Relaxed structures: CdZnO2

Biaxial strain was applied to CdZnO2 in the (0001) plane. Positive strain is tensile. Indices refer to the conventional cell of the ordered crystal (P3m1). The atoms and the rest of the lattice relaxed, so that the only stress is the imposed one.

CdZnO2 (P3m1), -1.5% biaxial strain in the (0001) plane, relaxed in PBEsol (VASP):
{"group": "P3m1", "cell": {"a": 3.332, "c": 17.138}, "sites": [["Cd", "1a", 0, 0, 0.5162], ["Cd", "1b", "1/3", "2/3", 0.3326], ["Cd", "1b", "1/3", "2/3", 0.9993], ["O", "1a", 0, 0, 0.2754], ["O", "1a", 0, 0, 0.644], ["O", "1a", 0, 0, 0.9421], ["O", "1b", "1/3", "2/3", 0.127], ["O", "1b", "1/3", "2/3", 0.4586], ["O", "1b", "1/3", "2/3", 0.7937], ["Zn", "1a", 0, 0, 0.1627], ["Zn", "1a", 0, 0, 0.8293], ["Zn", "1b", "1/3", "2/3", 0.6796]]}

CdZnO2 (P3m1), -0.75% biaxial strain in the (0001) plane, relaxed in PBEsol (VASP):
{"group": "P3m1", "cell": {"a": 3.357, "c": 17.016}, "sites": [["Cd", "1a", 0, 0, 0.5156], ["Cd", "1b", "1/3", "2/3", 0.3319], ["Cd", "1b", "1/3", "2/3", 0.9986], ["O", "1a", 0, 0, 0.276], ["O", "1a", 0, 0, 0.6446], ["O", "1a", 0, 0, 0.9427], ["O", "1b", "1/3", "2/3", 0.1275], ["O", "1b", "1/3", "2/3", 0.4592], ["O", "1b", "1/3", "2/3", 0.7943], ["Zn", "1a", 0, 0, 0.1623], ["Zn", "1a", 0, 0, 0.8288], ["Zn", "1b", "1/3", "2/3", 0.6793]]}

CdZnO2 (P3m1), +0.75% biaxial strain in the (0001) plane, relaxed in PBEsol (VASP):
{"group": "P3m1", "cell": {"a": 3.408, "c": 16.761}, "sites": [["Cd", "1a", 0, 0, 0.5142], ["Cd", "1b", "1/3", "2/3", 0.3304], ["Cd", "1b", "1/3", "2/3", 0.9971], ["O", "1a", 0, 0, 0.2772], ["O", "1a", 0, 0, 0.6459], ["O", "1a", 0, 0, 0.9438], ["O", "1b", "1/3", "2/3", 0.1286], ["O", "1b", "1/3", "2/3", 0.4603], ["O", "1b", "1/3", "2/3", 0.7955], ["Zn", "1a", 0, 0, 0.1613], ["Zn", "1a", 0, 0, 0.8278], ["Zn", "1b", "1/3", "2/3", 0.6785]]}

CdZnO2 (P3m1), +1.5% biaxial strain in the (0001) plane, relaxed in PBEsol (VASP):
{"group": "P3m1", "cell": {"a": 3.433, "c": 16.628}, "sites": [["Cd", "1a", 0, 0, 0.5135], ["Cd", "1b", "1/3", "2/3", 0.3296], ["Cd", "1b", "1/3", "2/3", 0.9962], ["O", "1a", 0, 0, 0.2779], ["O", "1a", 0, 0, 0.6465], ["O", "1a", 0, 0, 0.9444], ["O", "1b", "1/3", "2/3", 0.1291], ["O", "1b", "1/3", "2/3", 0.461], ["O", "1b", "1/3", "2/3", 0.7961], ["Zn", "1a", 0, 0, 0.1608], ["Zn", "1a", 0, 0, 0.8272], ["Zn", "1b", "1/3", "2/3", 0.6781]]}

CdZnO2 (P3m1), +1.5% biaxial strain in the (0001) plane, other dimensions held, relaxed in PBEsol (VASP):
{"group": "P3m1", "cell": {"a": 3.433, "c": 16.891}, "sites": [["Cd", "1a", 0, 0, 0.5138], ["Cd", "1b", "1/3", "2/3", 0.3302], ["Cd", "1b", "1/3", "2/3", 0.9969], ["O", "1a", 0, 0, 0.2775], ["O", "1a", 0, 0, 0.6455], ["O", "1a", 0, 0, 0.9441], ["O", "1b", "1/3", "2/3", 0.1284], ["O", "1b", "1/3", "2/3", 0.4603], ["O", "1b", "1/3", "2/3", 0.7954], ["Zn", "1a", 0, 0, 0.1617], ["Zn", "1a", 0, 0, 0.8282], ["Zn", "1b", "1/3", "2/3", 0.6786]]}
